Relaxed structures: Ga7AlTe3Se5

In Ga7AlTe3Se5, one Se atom in 15 (site 2 of 5) was replaced by Cl or Br. All runs used one cell of 48 atoms, in which the atoms and the lattice relaxed.

Ga7AlTe3Se5 (P3m1), relaxed in rVV10:
{"group": "P3m1", "cell": {"a": 3.967, "c": 32.738}, "sites": [["Al", "1a", 0, 0, 0.9613], ["Ga", "1a", 0, 0, 0.0381], ["Ga", "1a", 0, 0, 0.4687], ["Ga", "1a", 0, 0, 0.5443], ["Ga", "1b", "1/3", "2/3", 0.2152], ["Ga", "1b", "1/3", "2/3", 0.2908], ["Ga", "1c", "2/3", "1/3", 0.7078], ["Ga", "1c", "2/3", "1/3", 0.7834], ["Se", "1a", 0, 0, 0.3254], ["Se", "1a", 0, 0, 0.6735], ["Se", "1b", "1/3", "2/3", 0.5789], ["Se", "1c", "2/3", "1/3", 0.073], ["Se", "1c", "2/3", "1/3", 0.9285], ["Te", "1a", 0, 0, 0.1737], ["Te", "1a", 0, 0, 0.8252], ["Te", "1b", "1/3", "2/3", 0.4271]]}

Ga7AlTe3Se5 (P3m1), relaxed in HSE06+D3(BJ):
{"group": "P3m1", "cell": {"a": 3.842, "c": 31.937}, "sites": [["Al", "1a", 0, 0, 0.0389], ["Ga", "1a", 0, 0, 0.456], ["Ga", "1a", 0, 0, 0.5318], ["Ga", "1a", 0, 0, 0.9614], ["Ga", "1b", "1/3", "2/3", 0.2161], ["Ga", "1b", "1/3", "2/3", 0.2919], ["Ga", "1c", "2/3", "1/3", 0.7089], ["Ga", "1c", "2/3", "1/3", 0.7847], ["Se", "1a", 0, 0, 0.3263], ["Se", "1a", 0, 0, 0.6742], ["Se", "1b", "1/3", "2/3", 0.0724], ["Se", "1b", "1/3", "2/3", 0.9264], ["Se", "1c", "2/3", "1/3", 0.4214], ["Te", "1a", 0, 0, 0.1738], ["Te", "1a", 0, 0, 0.8268], ["Te", "1c", "2/3", "1/3", 0.5739]]}

Cl substituting for Se (site 2 of 5) in Ga7AlTe3Se5 (P3m1), 1 in 15, spin-polarized, relaxed in r2SCAN+D3(BJ):
{"group": "P31m", "cell": {"a": 6.728, "c": 32.754}, "sites": [["Al", "3c", 0, 0.358, 0.9617], ["Cl", "1a", 0, 0, 0.9353], ["Ga", "1a", 0, 0, 0.709], ["Ga", "1a", 0, 0, 0.783], ["Ga", "2b", "1/3", "2/3", 0.7095], ["Ga", "2b", "1/3", "2/3", 0.7837], ["Ga", "3c", 0, 0.3334, 0.4695], ["Ga", "3c", 0, 0.3334, 0.5436], ["Ga", "3c", 0, 0.3371, 0.0368], ["Ga", "3c", 0, 0.6667, 0.29], ["Ga", "3c", 0, 0.6667, 0.2159], ["Se", "1a", 0, 0, 0.0689], ["Se", "2b", "1/3", "2/3", 0.0709], ["Se", "2b", "1/3", "2/3", 0.9264], ["Se", "3c", 0, 0.3333, 0.3236], ["Se", "3c", 0, 0.334, 0.6761], ["Se", "3c", 0, 0.6667, 0.5772], ["Te", "3c", 0, 0.3319, 0.8244], ["Te", "3c", 0, 0.3333, 0.1752], ["Te", "3c", 0, 0.6667, 0.4288]]}

Cl substituting for Se (site 2 of 5) in Ga7AlTe3Se5 (P3m1), 1 in 15, spin-polarized, relaxed in rVV10:
{"group": "P31m", "cell": {"a": 6.891, "c": 32.574}, "sites": [["Al", "3c", 0, 0.357, 0.961], ["Cl", "1a", 0, 0, 0.9349], ["Ga", "1a", 0, 0, 0.7077], ["Ga", "1a", 0, 0, 0.7836], ["Ga", "2b", "1/3", "2/3", 0.7083], ["Ga", "2b", "1/3", "2/3", 0.7844], ["Ga", "3c", 0, 0.3333, 0.5447], ["Ga", "3c", 0, 0.3334, 0.4687], ["Ga", "3c", 0, 0.3364, 0.0379], ["Ga", "3c", 0, 0.6666, 0.2146], ["Ga", "3c", 0, 0.6666, 0.2907], ["Se", "1a", 0, 0, 0.071], ["Se", "2b", "1/3", "2/3", 0.0729], ["Se", "2b", "1/3", "2/3", 0.9254], ["Se", "3c", 0, 0.3333, 0.3252], ["Se", "3c", 0, 0.3341, 0.6739], ["Se", "3c", 0, 0.6667, 0.5793], ["Te", "3c", 0, 0.3315, 0.8262], ["Te", "3c", 0, 0.3332, 0.1729], ["Te", "3c", 0, 0.6667, 0.427]]}

Br substituting for Se (site 2 of 5) in Ga7AlTe3Se5 (P3m1), 1 in 15, spin-polarized, relaxed in r2SCAN+D3(BJ):
{"group": "P31m", "cell": {"a": 6.738, "c": 32.812}, "sites": [["Al", "3c", 0, 0.3687, 0.9632], ["Br", "1a", 0, 0, 0.9327], ["Ga", "1a", 0, 0, 0.7083], ["Ga", "1a", 0, 0, 0.7821], ["Ga", "2b", "1/3", "2/3", 0.7085], ["Ga", "2b", "1/3", "2/3", 0.7825], ["Ga", "3c", 0, "1/3", 0.5432], ["Ga", "3c", 0, 0.3333, 0.4693], ["Ga", "3c", 0, 0.3393, 0.0381], ["Ga", "3c", 0, 0.6666, 0.2164], ["Ga", "3c", 0, 0.6666, 0.2904], ["Se", "1a", 0, 0, 0.0691], ["Se", "2b", "1/3", "2/3", 0.0723], ["Se", "2b", "1/3", "2/3", 0.927], ["Se", "3c", 0, 0.3333, 0.3238], ["Se", "3c", 0, 0.3337, 0.6753], ["Se", "3c", 0, 0.6667, 0.5767], ["Te", "3c", 0, 0.3326, 0.8232], ["Te", "3c", 0, 0.3332, 0.1758], ["Te", "3c", 0, 0.6667, 0.4287]]}

Br substituting for Se (site 2 of 5) in Ga7AlTe3Se5 (P3m1), 1 in 15, spin-polarized, relaxed in rVV10:
{"group": "P31m", "cell": {"a": 6.901, "c": 32.612}, "sites": [["Al", "3c", 0, 0.3668, 0.9623], ["Br", "1a", 0, 0, 0.9312], ["Ga", "1a", 0, 0, 0.7071], ["Ga", "1a", 0, 0, 0.7831], ["Ga", "2b", "1/3", "2/3", 0.7074], ["Ga", "2b", "1/3", "2/3", 0.7834], ["Ga", "3c", 0, "1/3", 0.5444], ["Ga", "3c", 0, 0.3333, 0.4685], ["Ga", "3c", 0, 0.3382, 0.039], ["Ga", "3c", 0, 0.6665, 0.2151], ["Ga", "3c", 0, 0.6666, 0.2911], ["Se", "1a", 0, 0, 0.0713], ["Se", "2b", "1/3", "2/3", 0.0741], ["Se", "2b", "1/3", "2/3", 0.9257], ["Se", "3c", 0, 0.3333, 0.3255], ["Se", "3c", 0, 0.3337, 0.6733], ["Se", "3c", 0, 0.6667, 0.5789], ["Te", "3c", 0, 0.3325, 0.8253], ["Te", "3c", 0, 0.3331, 0.1735], ["Te", "3c", 0, 0.6667, 0.4269]]}
